Crystal record: Na2AcLuS4 (P2/m)

This crystal was built from Na2AcYSe4 (P2/m) by replacing Y by Lu, then replacing Se by S.

Method
The geometry is from HSE06 (our DFT code, 590 eV cutoff) under symmetry constraints. Values from r2SCAN (our DFT code), the machine-learned potential MACE-MPA-0+D3(BJ) and rMS-RPBEl (VASP) follow a separate relaxation.

Computing times, on virtual CPUs of a shared AMD EPYC server
Method | k-points | One run
HSE06 (our DFT code) | 3×5×3 | 76 s on 2 CPUs
r2SCAN (our DFT code) | 4×6×4 | 83 s on 1 CPU
r2SCAN+SOC (our DFT code) | 4×6×4 | 2.2 min on 2 CPUs
rMS-RPBEl (VASP) | 4×6×4 | not given
MACE-MPA-0+D3(BJ) | n/a | under 1 s on 1 CPU
One run is the wall time to compute the 8-atom cell from scratch, at fixed geometry with those k-points, plus any analysis of its bands, orbitals and charges, which differs between methods. Semilocal runs correct the energies, forces and stresses of HSE06 (our DFT code) for a coarse k-mesh, and a single run's time leaves them out.

Spin-orbit coupling is left out of the properties listed below, though the crystal holds Ac. The formation energy's elemental references include the S8 molecule. rMS-RPBEl is a regularised meta-GGA “made simple”, meant for molecules on metals. rMS-RPBEl typically makes a semiconductor's gap 0.8 eV too narrow.

Structure
The crystal is monoclinic (P2/m). Its primitive cell in POSCAR format:
Na2AcLuS4
1.0
7.1008 0 -0.0067
0 4.1235 0
-2.4209 0 6.7565
Na S Lu Ac
2 4 1 1
Direct
0 0 0
0 0.5 0.5
0.2735 0 0.7763
0.7265 0 0.2237
0.2645 0.5 0.2307
0.7355 0.5 0.7693
0.5 0.5 0
0.5 0 0.5

Na has 6 S at 2.90 to 3.12 Å; Ac has 6 S at 2.93 to 2.95 Å; Lu has 6 S at 2.72 to 2.77 Å.

Stability
At 0 K, HSE06 finds no imaginary vibration at the zone centre.

Properties
Property | HSE06 | r2SCAN | MACE-MPA-0+D3(BJ) | rMS-RPBEl
Band gap (eV) | 3.41 | 2.84 | n/a | 2.84
Formation energy (eV/atom) | −1.981 | −2.082 | −1.890 | −1.783
Volume per atom (Å³) | 24.72 | 24.60 | 23.12 | 25.46
Bulk modulus (GPa) | n/a | n/a | 45 | n/a
Harmonic-mean hole mass (m_e) | n/a | 0.71 | n/a | 0.73
Shear modulus (GPa) | n/a | n/a | 29 | n/a

In HSE06 the gap is nearly direct.